Relaxed structures: Ba2Zn7In

In Ba2Zn7In, one Ba atom in 6 was replaced by Sr or La. All runs used one cell of 30 atoms, in which the atoms and the lattice relaxed.

Ba2Zn7In (C222), relaxed in r2SCAN:
{"group": "C222", "cell": {"a": 6.4, "b": 6.404, "c": 11.114}, "sites": [["Ba", "4k", 0.25, 0.25, 0.2413], ["In", "2d", 0, 0, 0.5], ["Zn", "2a", 0, 0, 0], ["Zn", "2b", 0, 0.5, 0], ["Zn", "2c", 0, 0.5, 0.5], ["Zn", "4k", 0.25, 0.25, 0.6387], ["Zn", "4k", 0.25, 0.25, 0.8846]]}

Ba2Zn7In (started in C222), relaxed in PBEsol (doubtful: it relaxed to a cell whose proportions differ from the given one's by over 8%):
{"group": "P-4m2", "cell": {"a": 4.47, "c": 10.971}, "sites": [["Ba", "2g", 0, 0.5, 0.7597], ["In", "1d", 0, 0, 0.5], ["Zn", "1a", 0, 0, 0], ["Zn", "1b", 0.5, 0.5, 0], ["Zn", "1c", 0.5, 0.5, 0.5], ["Zn", "2g", 0, 0.5, 0.1178], ["Zn", "2g", 0, 0.5, 0.359]]}

Sr substituting for Ba in Ba2Zn7In (C222), 1 in 6, relaxed in r2SCAN:
30
Lattice="4.4808 4.4814 0 -4.5257 9.0075 0 0 0 11.116" pbc="T T T"
Zn -0.074 0.207 0.03
Zn 2.036 2.313 0.028
Zn 0.06 4.289 0.03
Zn 2.43 6.665 0.028
Zn -2.27 6.752 0.046
Zn -0.03 8.993 0.048
Zn -2.201 4.444 1.274
Zn -2.34 9.059 1.274
Zn 2.233 4.489 1.402
Ba 0 6.72 2.635
Ba -0.06 11.265 2.635
Sr -0.007 2.248 2.796
Zn -2.27 9.004 3.949
Zn 2.21 8.981 3.949
Zn 2.233 4.489 4.036
In -0.058 4.517 5.529
Zn -2.27 6.752 5.522
Zn 2.218 6.768 5.522
In -4.483 8.987 5.529
In -0.03 8.993 5.527
Zn -2.278 11.217 5.522
Zn -0.007 2.248 7.024
Zn -0.012 6.75 7.094
Zn -0.048 11.235 7.094
Ba 2.233 4.489 8.358
Ba -2.259 8.972 8.476
Ba 2.199 9.013 8.476
Zn -0.007 2.248 9.601
Zn 0.066 6.657 9.979
Zn -0.125 11.328 9.979

Sr substituting for Ba in Ba2Zn7In (C222), 1 in 6, relaxed in PBEsol (doubtful: it relaxed to a cell whose proportions differ from the given one's by over 8%):
30
Lattice="4.4302 4.4278 0 -4.4888 8.914 0 0 0 10.9428" pbc="T T T"
Zn 2.04 2.317 0.024
Zn 0.085 4.269 0.025
Zn 4.325 4.606 0.025
Zn 2.371 6.558 0.024
Zn -2.254 6.681 0.024
Zn -0.039 8.895 0.024
Zn -2.174 4.388 1.248
Zn -2.334 8.973 1.248
Zn 2.205 4.438 1.448
Ba -0.018 6.657 2.571
Ba -0.06 11.132 2.571
Sr -0.01 2.224 2.764
Zn -2.246 8.902 3.854
Zn 2.168 8.887 3.854
Zn 2.205 4.438 4.002
Zn -2.254 6.681 5.448
Zn 2.154 6.711 5.442
Zn -2.233 11.078 5.442
In -0.088 4.508 5.45
In -4.421 8.854 5.45
In -0.039 8.895 5.454
Zn -0.01 2.224 6.895
Zn -0.039 6.692 7.058
Zn -0.039 11.097 7.058
Ba 2.205 4.438 8.201
Ba -2.258 8.894 8.368
Ba 2.18 8.895 8.368
Zn -0.01 2.224 9.448
Zn 0.051 6.589 9.764
Zn -0.129 11.2 9.764

La substituting for Ba in Ba2Zn7In (C222), 1 in 6, relaxed in r2SCAN:
30
Lattice="4.473 4.4704 0 -4.5382 9.006 0 0 0 11.0412" pbc="T T T"
Zn -0.043 8.984 0.047
Zn 2.025 2.343 0.058
Zn 0.086 4.279 0.061
Zn 4.365 4.683 0.061
Zn 2.426 6.619 0.058
Zn -2.28 6.749 0.051
Zn -2.181 4.406 1.266
Zn -2.379 9.092 1.266
Zn 2.226 4.481 1.465
Ba -0.029 6.718 2.604
Ba -0.058 11.251 2.604
La -0.011 2.246 2.801
Zn 2.211 8.908 3.897
Zn -2.298 9.061 3.897
Zn 2.226 4.481 4
Zn 2.214 6.748 5.446
Zn -2.301 11.221 5.446
In -0.066 4.518 5.476
Zn -2.28 6.749 5.483
In -4.494 8.98 5.476
In -0.043 8.984 5.474
Zn -0.011 2.246 6.961
Zn -0.009 6.745 7.048
Zn -0.078 11.223 7.048
Ba 2.226 4.481 8.286
Ba -2.279 4.524 8.43
Ba -2.281 8.974 8.43
Zn -0.011 2.246 9.549
Zn 0.07 6.641 9.904
Zn -0.157 11.328 9.904

La substituting for Ba in Ba2Zn7In (C222), 1 in 6, relaxed in PBEsol (doubtful: it relaxed to a cell whose proportions differ from the given one's by over 8%):
30
Lattice="4.4209 4.4186 0 -4.5 8.9162 0 0 0 10.8682" pbc="T T T"
Zn -2.263 6.681 0.036
Zn -0.053 8.89 0.035
Zn 2.012 2.334 0.055
Zn 0.098 4.245 0.056
Zn 4.296 4.618 0.056
Zn 2.383 6.529 0.055
Zn -2.158 4.357 1.243
Zn -2.369 9.004 1.243
Zn 2.197 4.432 1.486
Ba -0.038 6.65 2.542
Ba -0.067 11.13 2.542
La -0.013 2.222 2.777
Zn 2.167 8.825 3.806
Zn -2.272 8.955 3.806
Zn 2.197 4.432 3.971
In -0.097 4.506 5.395
Zn -2.263 6.681 5.399
Zn 2.153 6.697 5.36
In -4.429 8.855 5.395
In -0.053 8.89 5.4
Zn -2.258 11.083 5.36
Zn -0.013 2.222 6.828
Zn -0.028 6.687 7.002
Zn -0.078 11.093 7.002
Ba 2.197 4.432 8.13
Ba -2.252 4.47 8.321
Ba -2.275 8.891 8.321
Zn -0.013 2.222 9.377
Zn 0.064 6.568 9.709
Zn -0.169 11.211 9.709
